Relaxed structures: Pt5Pd

Films of Pt5Pd with (110) faces were cut to different thicknesses. Each has the bulk's composition, and bare surfaces. Indices refer to the conventional cell of the ordered crystal (P4/mmm). On the cubic axes of the simpler crystal in which Pd and Pt aren't told apart, (110) is of the type {100}. The in-plane lattice was held at the bulk's, and all atoms relaxed.

The (110) surface of Pt5Pd (P4/mmm), 3.9 Å film, relaxed in r2SCAN:
12
Lattice="11.7734 0 0 0 3.9367 0 0 0 14.9573" pbc="T T F"
Pt 5.887 0 6.527
Pd 0 1.968 6.494
Pt 3.963 1.968 6.513
Pt 7.811 1.968 6.513
Pt 2.019 0 6.583
Pt 9.754 0 6.583
Pt 3.963 0 8.444
Pt 7.811 0 8.444
Pt 2.019 1.968 8.374
Pt 5.887 1.968 8.43
Pt 9.754 1.968 8.374
Pd 0 0 8.463

The (110) surface of Pt5Pd (P4/mmm), 3.9 Å film, relaxed in PBEsol:
12
Lattice="11.6877 0 0 0 3.9161 0 0 0 14.9573" pbc="T T F"
Pt 5.844 0 6.534
Pd 0 1.958 6.512
Pt 3.925 1.958 6.521
Pt 7.763 1.958 6.521
Pt 1.993 0 6.581
Pt 9.695 0 6.581
Pd 0 0 8.446
Pt 3.925 0 8.436
Pt 7.763 0 8.436
Pt 1.993 1.958 8.376
Pt 5.844 1.958 8.424
Pt 9.695 1.958 8.376

The (110) surface of Pt5Pd (P4/mmm), 5.9 Å film, relaxed in r2SCAN:
18
Lattice="11.7734 0 0 0 3.9367 0 0 0 16.9147" pbc="T T F"
Pd 0 1.968 6.428
Pt 3.923 1.968 6.545
Pt 7.851 1.968 6.545
Pt 1.99 0 6.59
Pt 5.887 0 6.565
Pt 9.784 0 6.59
Pd 0 0 8.457
Pt 3.927 0 8.457
Pt 7.846 0 8.457
Pt 1.906 1.968 8.457
Pt 5.887 1.968 8.457
Pt 9.867 1.968 8.457
Pt 1.99 0 10.325
Pt 5.887 0 10.35
Pt 9.784 0 10.325
Pt 3.923 1.968 10.37
Pt 7.851 1.968 10.37
Pd 0 1.968 10.487

The (110) surface of Pt5Pd (P4/mmm), 5.9 Å film, relaxed in PBEsol:
18
Lattice="11.6877 0 0 0 3.9161 0 0 0 16.9147" pbc="T T F"
Pd 0 1.958 6.464
Pt 1.969 0 6.597
Pt 5.844 0 6.572
Pt 9.718 0 6.597
Pt 3.89 1.958 6.555
Pt 7.797 1.958 6.555
Pd 0 0 8.457
Pt 3.898 0 8.457
Pt 7.789 0 8.457
Pt 1.9 1.958 8.457
Pt 5.844 1.958 8.457
Pt 9.788 1.958 8.457
Pt 1.969 0 10.317
Pt 5.844 0 10.343
Pt 9.718 0 10.317
Pt 3.89 1.958 10.36
Pt 7.797 1.958 10.36
Pd 0 1.958 10.45

The (110) surface of Pt5Pd (P4/mmm), 7.8 Å film, relaxed in r2SCAN:
24
Lattice="11.7734 0 0 0 3.9367 0 0 0 18.872" pbc="T T F"
Pd 0 1.968 6.428
Pt 2.004 0 6.581
Pt 5.887 0 6.576
Pt 9.77 0 6.581
Pt 3.937 1.968 6.565
Pt 7.836 1.968 6.565
Pd 0 0 8.42
Pt 3.904 0 8.484
Pt 7.87 0 8.484
Pt 1.908 1.968 8.465
Pt 5.887 1.968 8.481
Pt 9.865 1.968 8.465
Pt 1.908 0 10.407
Pt 5.887 0 10.391
Pt 9.865 0 10.407
Pt 3.904 1.968 10.388
Pt 7.87 1.968 10.388
Pd 0 1.968 10.452
Pt 3.937 0 12.307
Pt 7.836 0 12.307
Pt 2.004 1.968 12.291
Pt 5.887 1.968 12.296
Pt 9.77 1.968 12.291
Pd 0 0 12.444

The (110) surface of Pt5Pd (P4/mmm), 7.8 Å film, relaxed in PBEsol:
24
Lattice="11.6877 0 0 0 3.9161 0 0 0 18.872" pbc="T T F"
Pd 0 1.958 6.467
Pt 1.978 0 6.592
Pt 5.844 0 6.585
Pt 9.709 0 6.592
Pt 3.903 1.958 6.576
Pt 7.784 1.958 6.576
Pd 0 0 8.433
Pt 3.877 0 8.484
Pt 7.811 0 8.484
Pt 1.901 1.958 8.467
Pt 5.844 1.958 8.48
Pt 9.787 1.958 8.467
Pt 1.901 0 10.405
Pt 5.844 0 10.392
Pt 9.787 0 10.405
Pd 0 1.958 10.439
Pt 3.877 1.958 10.388
Pt 7.811 1.958 10.388
Pt 3.903 0 12.296
Pt 7.784 0 12.296
Pt 1.978 1.958 12.28
Pt 5.844 1.958 12.287
Pt 9.709 1.958 12.28
Pd 0 0 12.405
